Relaxed structures: Al4AsSb3

In Al4AsSb3, a fraction x of the Al atoms was replaced by In. Every composition used one cell of 8 atoms with 4 of these sites, and the atoms and the lattice relaxed.

Al2In2AsSb3 (Amm2), relaxed in PBEsol:
{"group": "Amm2", "cell": {"a": 4.412, "b": 8.774, "c": 12.434}, "sites": [["Al", "4d", 0, 0.2374, 0.2455], ["As", "2a", 0, 0, 0.1322], ["In", "2b", 0.5, 0, 0.008], ["In", "2b", 0.5, 0, 0.5013], ["Sb", "2a", 0, 0, 0.6358], ["Sb", "4e", 0.5, 0.2496, 0.3658]]}
